Orthorhombic Cu4In4Se7S from first principles

This crystal was built from CuInS2 (P-4m2) by replacing 87.5% of the S by Se in an ordered pattern.

Method
r2SCAN: meta-GGA DFT (VASP), gave the structure
HSE06: hybrid DFT (VASP), at the r2SCAN geometry
PBEsol: plane-wave DFT (VASP), relaxed for itself

Computing times, on virtual CPUs of a shared Intel Xeon server
Method | k-points | One run
r2SCAN (VASP) | 4×4×4 | not given
PBEsol (VASP) | 4×4×4 | not given
r2SCAN+D3(BJ) (GPAW) | 4×4×4 | 22 min on 8 CPUs
B3LYP (VASP) | 2×2×2 | not given
HSE06 (VASP) | 2×2×2 | not given
One run is the wall time to compute the 16-atom cell from scratch, at fixed geometry with those k-points, plus any analysis of its bands, orbitals and charges, which differs between methods.

The formation energy's elemental references include the S8 molecule. Optical values are for the mean permittivity over polarisations, from direct transitions, broadened by 0.1 eV or more, and lack excitons, local fields and phonons. They have a k-mesh of their own (6×6×6), which can leave them a few per cent off. For HSE06 they come from the transitions of r2SCAN, all moved by the difference between the direct gaps, which can jump by a few tenths of an eV where that gap changes its k-point or its bands. The onset of absorption is not the band gap. In tests on known crystals, it was typically 23% too low in PBEsol and 8% too low in r2SCAN, but 9% too high with the hybrid HSE06.

Structure
data_Cu4In4Se7S
_symmetry_space_group_name_H-M 'Imm2'
_symmetry_Int_Tables_number 44
_cell_length_a 8.192
_cell_length_b 8.203
_cell_length_c 11.495
_cell_angle_alpha 90
_cell_angle_beta 90
_cell_angle_gamma 90
loop_
_atom_site_label
_atom_site_fract_x
_atom_site_fract_y
_atom_site_fract_z
Se1 0 0 0.8918
Se2 0 0.5 0.3914
Se3 0 0 0.3923
S1 0.5 0 0.3846
Se4 0.2475 0.25 0.1109
Cu1 0 0.265 0.9915
Cu2 0 0.2502 0.5031
In1 0.2497 0 0.751
In2 0.2523 0 0.2526

Properties
Band gap (eV): r2SCAN gives 0.04, HSE06 gives 0.78, PBEsol gives 0.00
Formation energy (eV/atom): r2SCAN gives −0.567, PBEsol gives −0.418
Volume per atom (Å³): r2SCAN gives 24.14, PBEsol gives 23.70
Onset of strong absorption (10 per μm), in eV: r2SCAN gives 1.56, HSE06 gives 2.04
Reflectance at 589 nm (%): r2SCAN gives 27.2, HSE06 gives 27.4, PBEsol gives 28.9
Refractive index at 589 nm: r2SCAN gives 2.89, HSE06 gives 3.10, PBEsol gives 2.94

The r2SCAN gap is so narrow that the bands may be crossed or inverted. The hybrid B3LYP in the program VASP disagrees on the band gap, giving 1.09 eV.